Relaxed structures: SnGeO4

The amount of V in SnGeO4 was varied, by putting it in place of one Sn atom in cells of 48 and 24 atoms. In each cell the atoms and the lattice relaxed.

V substituting for Sn in SnGeO4 (P-421m), 12.5% V, spin-polarized, relaxed in PBEsol (GPAW):
{"group": "Fmm2", "cell": {"a": 12.939, "b": 12.958, "c": 12.17}, "sites": [["Ge", "4a", 0, 0, 0.4386], ["Ge", "4a", 0, 0, 0.9427], ["Ge", "8b", 0.25, 0.25, 0.441], ["Ge", "8c", 0, 0.249, 0.0602], ["Ge", "8d", 0.2476, 0, 0.0593], ["O", "8c", 0, 0.0905, 0.3134], ["O", "8c", 0, 0.0938, 0.8209], ["O", "8c", 0, 0.0965, 0.0622], ["O", "8c", 0, 0.1002, 0.5543], ["O", "8d", 0.149, 0, 0.179], ["O", "8d", 0.1496, 0, 0.4453], ["O", "8d", 0.1499, 0, 0.944], ["O", "8d", 0.1592, 0, 0.6795], ["O", "16e", 0.0938, 0.2477, 0.6796], ["O", "16e", 0.0999, 0.249, 0.9453], ["O", "16e", 0.2479, 0.1565, 0.3205], ["O", "16e", 0.2489, 0.1495, 0.0553], ["Sn", "4a", 0, 0, 0.6846], ["Sn", "8b", 0.25, 0.25, 0.1847], ["Sn", "8c", 0, 0.2482, 0.315], ["Sn", "8d", 0.2469, 0, 0.3146], ["V", "4a", 0, 0, 0.1839]]}

V substituting for Sn in SnGeO4 (P-421m), 25% V, spin-polarized, relaxed in PBEsol (GPAW):
24
Lattice="-4.5527 4.5527 0 -4.5674 -4.5674 0 4.5601 0.0074 6.0577" pbc="T T T"
V -4.564 -2.287 0.795
Sn -4.556 2.273 0.794
O -3.184 -3.667 0.856
O -5.944 -0.907 0.856
O -1.423 -0.861 0.856
O -3.137 0.854 0.856
O -3.681 -1.404 2.269
Ge -6.84 -0.011 2.302
Ge -2.28 -0.004 2.293
O -0.879 1.397 2.269
O -5.477 1.352 2.37
O -3.636 3.193 2.37
O -1.371 -0.913 3.692
O -3.189 0.906 3.692
O 1.367 0.917 3.697
Ge 0.004 2.28 3.708
O -1.359 3.643 3.697
Ge -0.004 -2.28 3.783
O -3.708 -1.432 5.195
O -0.852 1.425 5.195
O -0.834 -3.11 5.292
O 0.827 -1.45 5.292
Sn -2.28 -0.004 5.282
Sn 2.28 0.004 5.279
